Crystal record: Zr3NiPdCuAl3 (P-6)

Zr3NiPdCuAl3 was modelled from Zr3NiAuCuAl3 (P-6) by replacing Au by Pd.

We optimised the atoms and lattice with plane-wave r2SCAN, keeping the symmetry. For comparison we relaxed it with PBEsol.

Computing times, on virtual CPUs of a shared AMD EPYC server
Method | k-points | One run
r2SCAN | 6×6×8 | 70 s on 1 CPU
PBEsol | 6×6×8 | 40 s on 1 CPU
One run is the wall time to compute the 9-atom cell from scratch, at fixed geometry with those k-points, plus any analysis of its bands, orbitals and charges, which differs between methods.

The properties listed below are for a state with no moment on Ni. The resistivity is only the part that phonons cause in a perfect, ordered crystal, by the Boltzmann equation with harmonic phonons and no thermal expansion. In tests, half of 74 compounds measured 1.1 to 2 times r2SCAN's value, or 1.2 to 2.1 times PBEsol's, in part from their defects. A quarter measured more, carbides often several times as much, and a few about a third less than was computed. The mean over directions is the inverse of the mean conductivity, and is near a polycrystal's value.

data_Zr3NiPdCuAl3
_symmetry_space_group_name_H-M 'P-6'
_symmetry_Int_Tables_number 174
_cell_length_a 6.654
_cell_length_b 6.654
_cell_length_c 3.912
_cell_angle_alpha 90
_cell_angle_beta 90
_cell_angle_gamma 120
loop_
_atom_site_label
_atom_site_fract_x
_atom_site_fract_y
_atom_site_fract_z
Al1 0.0024 0.2412 0.5
Ni1 0 0 0
Cu1 0.3333 0.6667 0.5
Zr1 0.0067 0.5967 0
Pd1 0.6667 0.3333 0.5

Method | Formation energy (eV/atom) | Volume per atom (Å³) | Resistivity from phonons at 300 K (mean over directions), in μΩ cm | Bulk modulus (GPa)
r2SCAN | −0.664 | 16.67 | 64.3 | n/a
PBEsol | −0.636 | 16.36 | 66.3 | 142

It has no band gap in r2SCAN.

At 0 K, r2SCAN finds no imaginary vibration in a supercell of 108 atoms.